Orthorhombic Na4C4P3N from first principles

This crystal was modelled from NaCN (Pmmn) by replacing 75% of the N by P in an ordered pattern, then rearranging the P and N atoms into a pattern of space group Ama2.

VASP relaxed the cell in HSE06, with PBE PAW potentials (C, N, Na_pv, P), a 520 eV cutoff, Gaussian smearing of 0.02 eV, 25% exact exchange screened at 0.2 1/Å, and energies, forces and stresses corrected to twice the k-points along each axis by r2SCAN's change. A copy was also relaxed with r2SCAN (VASP).

Computing times, on virtual CPUs of a shared Intel Xeon server
Method | k-points | One run
HSE06 (VASP) | 2×2×2 | 7.8 min on 16 CPUs
r2SCAN (VASP) | 3×3×3 | 6 min on 2 CPUs
CAM-B3LYP (VASP) | 2×2×2 | 4.4 min on 16 CPUs
One run is the wall time to compute the 24-atom cell from scratch, at fixed geometry with those k-points, plus any analysis of its bands, orbitals and charges, which differs between methods. Semilocal runs correct the energies, forces and stresses of HSE06 (VASP) for a coarse k-mesh, and a single run's time leaves them out.

A machine-learned potential finds that this structure, once disturbed, distorts and gains at least 8 meV per atom. The formation energy's elemental references include diamond-cubic C and orthorhombic P. The HSE06 k-mesh is coarse, which can put its gap about 0.05 eV off.

data_Na4C4P3N
_symmetry_space_group_name_H-M 'Amm2'
_symmetry_Int_Tables_number 38
_cell_length_a 4.143
_cell_length_b 11.081
_cell_length_c 11.606
_cell_angle_alpha 90
_cell_angle_beta 90
_cell_angle_gamma 90
loop_
_atom_site_label
_atom_site_fract_x
_atom_site_fract_y
_atom_site_fract_z
C1 0.5 0 0.7055
C2 0.5 0 0.132
C3 0 0.225 0.3173
P1 0.5 0 0.5696
N1 0.5 0 0.0314
P2 0 0.2258 0.4524
Na1 0.5 0.2587 0.1988
Na2 0 0 0.269
Na3 0 0 0.8556

In HSE06 another ordering, of space group Pmm2, lies 8 meV/atom lower.

Band gap (eV): HSE06 gives 3.37, r2SCAN gives 2.44
Formation energy (eV/atom): HSE06 gives 0.436, r2SCAN gives 0.312
Volume per atom (Å³): HSE06 gives 22.20, r2SCAN gives 20.88
Harmonic-mean electron mass (m_e): r2SCAN gives 1.328

In HSE06 the valence edge is mainly C p and P p; the conduction edge is mainly C p and P p. CAM-B3LYP typically makes a semiconductor's gap 2.5 eV too wide. The hybrid CAM-B3LYP in the program VASP disagrees on the band gap, giving 6.27 eV. The machine-learned potential MACE-MPA-0 has no result, as it relaxes the crystal to another structure.